Relaxed structures: InGaSe2

The crystal structure of InGaSe2 was changed from P-6m2 to P4/ncc or I4/mcm. The composition was held, and the atoms and the lattice relaxed within each structure's symmetry.

InGaSe2 (P-6m2), relaxed in rev-vdW-DF2 (VASP):
{"group": "P-6m2", "cell": {"a": 3.916, "c": 16.541}, "sites": [["Ga", "2g", 0, 0, 0.4257], ["In", "2i", "2/3", "1/3", 0.0845], ["Se", "2g", 0, 0, 0.1671], ["Se", "2i", "2/3", "1/3", 0.3577]]}
